Crystal record: Tl2SnSeTe (P21/m)

This crystal was derived from K2PbSeTe (P21/m) by replacing Pb by Sn, then replacing K by Tl.

Structure relaxed by r2SCAN in the program VASP. Also run on that structure: the hybrid HSE06 (VASP). Relaxed separately: PBEsol (GPAW).

Computing times, on virtual CPUs of a shared Intel Xeon server
Method | k-points | One run
r2SCAN (VASP) | 3×6×3 | not given
PBEsol (GPAW) | 3×6×3 | 3.1 min on 2 CPUs
MS2 (VASP) | 3×6×3 | not given
mTASK (VASP) | 3×6×3 | not given
r2SCAN50 (VASP) | 2×3×2 | not given
HSE06 (VASP) | 2×3×2 | not given
One run is the wall time to compute the 10-atom cell from scratch, at fixed geometry with those k-points, plus any analysis of its bands, orbitals and charges, which differs between methods.

The cell's proportions changed by 32% as it relaxed. Spin-orbit coupling is left out of the properties listed below, though the crystal holds Te and Tl. Optical values are for the mean permittivity over polarisations, from direct transitions, broadened by 0.1 eV or more, and lack excitons, local fields and phonons. They have a k-mesh of their own (4×8×4), which can leave them a few per cent off. For HSE06 they come from the transitions of r2SCAN, all moved by the difference between the direct gaps, which can jump by a few tenths of an eV where that gap changes its k-point or its bands. The onset of absorption is not the band gap. In tests on known crystals, it was typically 23% too low in PBEsol and 8% too low in r2SCAN, but 9% too high with the hybrid HSE06.

The crystal is monoclinic (P21/m). Its primitive cell in fractional coordinates:
a, b, c = 9.077, 4.46, 9.567 Å; α, β, γ = 90°, 116.44°, 90°
Tl 0.0886 0.75 0.3145
Tl 0.9114 0.25 0.6855
Tl 0.264 0.75 0.8241
Tl 0.736 0.25 0.1759
Se 0.7974 0.75 0.4389
Se 0.2026 0.25 0.5611
Te 0.6379 0.75 0.8648
Te 0.3621 0.25 0.1352
Sn 0.4814 0.75 0.3648
Sn 0.5186 0.25 0.6352

Property | r2SCAN | HSE06 | PBEsol
Band gap (eV) | 0.71 | 0.87 | 0.36
Formation energy (eV/atom) | −0.391 | n/a | −0.280
Volume per atom (Å³) | 34.68 | n/a | 31.64
Onset of strong absorption (10 per μm), in eV | 1.26 | 1.39 | 0.91
Reflectance at 589 nm (%) | 43.1 | 43.2 | 55.0

In r2SCAN the gap is indirect. r2SCAN50 typically makes a semiconductor's gap 2.2 eV too wide. The hybrid r2SCAN50 in the program VASP disagrees on the band gap, giving 2.50 eV. mTASK in the program VASP disagrees on the band gap, giving 1.17 eV.

At 0 K, the machine-learned potential PET-OMat-S finds no imaginary vibration in a supercell of 20 atoms.